Relaxed structures: NbB2

In NbB2, one Nb atom in 8 was replaced by Rh, Ba or La. All runs used one cell of 24 atoms, in which the atoms and the lattice relaxed.

Rh substituting for Nb in NbB2 (P6/mmm), 1 in 8, relaxed in r2SCAN:
{"group": "Amm2", "cell": {"a": 6.752, "b": 10.646, "c": 6.213}, "sites": [["B", "8f", 0.2492, 0.0829, 0.2542], ["B", "8f", 0.2499, 0.1654, 0.0064], ["B", "8f", 0.2525, 0.1672, 0.5057], ["B", "8f", 0.2558, 0.0844, 0.7536], ["Nb", "2a", 0, 0, 0.4829], ["Nb", "2b", 0.5, 0, 0.0137], ["Nb", "2b", 0.5, 0, 0.5131], ["Nb", "4d", 0, 0.2466, 0.2505], ["Nb", "4e", 0.5, 0.2487, 0.7553], ["Rh", "2a", 0, 0, 0.9133]]}

Rh substituting for Nb in NbB2 (P6/mmm), 1 in 8, relaxed in PBEsol:
{"group": "Amm2", "cell": {"a": 6.667, "b": 10.627, "c": 6.197}, "sites": [["B", "8f", 0.2443, 0.0843, 0.2472], ["B", "8f", 0.2482, 0.1672, 0.4952], ["B", "8f", 0.2501, 0.1654, 0.9945], ["B", "8f", 0.2506, 0.083, 0.7462], ["Nb", "2a", 0, 0, 0.4889], ["Nb", "2a", 0, 0, 0.9875], ["Nb", "2b", 0.5, 0, 0.5142], ["Nb", "4d", 0, 0.2487, 0.2458], ["Nb", "4e", 0.5, 0.2471, 0.7493], ["Rh", "2b", 0.5, 0, 0.0797]]}

Rh substituting for Nb in NbB2 (P6/mmm), 1 in 8, relaxed in r2SCAN+SOC:
{"group": "Amm2", "cell": {"a": 6.752, "b": 10.645, "c": 6.213}, "sites": [["B", "8f", 0.2493, 0.0829, 0.2543], ["B", "8f", 0.2499, 0.1654, 0.0064], ["B", "8f", 0.2526, 0.1672, 0.5057], ["B", "8f", 0.2557, 0.0844, 0.7536], ["Nb", "2a", 0, 0, 0.4828], ["Nb", "2b", 0.5, 0, 0.0137], ["Nb", "2b", 0.5, 0, 0.5131], ["Nb", "4d", 0, 0.2465, 0.2505], ["Nb", "4e", 0.5, 0.2487, 0.7554], ["Rh", "2a", 0, 0, 0.9129]]}

Ba substituting for Nb in NbB2 (P6/mmm), 1 in 8, relaxed in r2SCAN:
{"group": "P6/mmm", "cell": {"a": 6.244, "c": 7.082}, "sites": [["B", "4h", "1/3", "2/3", 0.258], ["B", "12o", 0.1703, 0.3405, 0.2672], ["Ba", "1a", 0, 0, 0], ["Nb", "1b", 0, 0, 0.5], ["Nb", "3f", 0, 0.5, 0], ["Nb", "3g", 0, 0.5, 0.5]]}

Ba substituting for Nb in NbB2 (P6/mmm), 1 in 8, relaxed in PBEsol:
{"group": "P6/mmm", "cell": {"a": 6.238, "c": 6.953}, "sites": [["B", "4h", "1/3", "2/3", 0.2566], ["B", "12o", 0.1702, 0.3404, 0.2661], ["Ba", "1a", 0, 0, 0], ["Nb", "1b", 0, 0, 0.5], ["Nb", "3f", 0, 0.5, 0], ["Nb", "3g", 0, 0.5, 0.5]]}

Ba substituting for Nb in NbB2 (P6/mmm), 1 in 8, relaxed in r2SCAN+SOC:
{"group": "P6/mmm", "cell": {"a": 6.242, "c": 7.083}, "sites": [["B", "4h", "1/3", "2/3", 0.258], ["B", "12o", 0.1703, 0.3405, 0.2671], ["Ba", "1a", 0, 0, 0], ["Nb", "1b", 0, 0, 0.5], ["Nb", "3f", 0, 0.5, 0], ["Nb", "3g", 0, 0.5, 0.5]]}

La substituting for Nb in NbB2 (P6/mmm), 1 in 8, relaxed in r2SCAN:
{"group": "P6/mmm", "cell": {"a": 6.255, "c": 6.951}, "sites": [["B", "4h", "1/3", "2/3", 0.2558], ["B", "12o", 0.1698, 0.3396, 0.2628], ["La", "1a", 0, 0, 0], ["Nb", "1b", 0, 0, 0.5], ["Nb", "3f", 0, 0.5, 0], ["Nb", "3g", 0, 0.5, 0.5]]}

La substituting for Nb in NbB2 (P6/mmm), 1 in 8, relaxed in PBEsol:
{"group": "P6/mmm", "cell": {"a": 6.245, "c": 6.847}, "sites": [["B", "4h", "1/3", "2/3", 0.2551], ["B", "12o", 0.1697, 0.3395, 0.2622], ["La", "1a", 0, 0, 0], ["Nb", "1b", 0, 0, 0.5], ["Nb", "3f", 0, 0.5, 0], ["Nb", "3g", 0, 0.5, 0.5]]}

La substituting for Nb in NbB2 (P6/mmm), 1 in 8, relaxed in r2SCAN+SOC:
{"group": "P6/mmm", "cell": {"a": 6.255, "c": 6.951}, "sites": [["B", "4h", "1/3", "2/3", 0.2558], ["B", "12o", 0.1698, 0.3396, 0.2628], ["La", "1a", 0, 0, 0], ["Nb", "1b", 0, 0, 0.5], ["Nb", "3f", 0, 0.5, 0], ["Nb", "3g", 0, 0.5, 0.5]]}
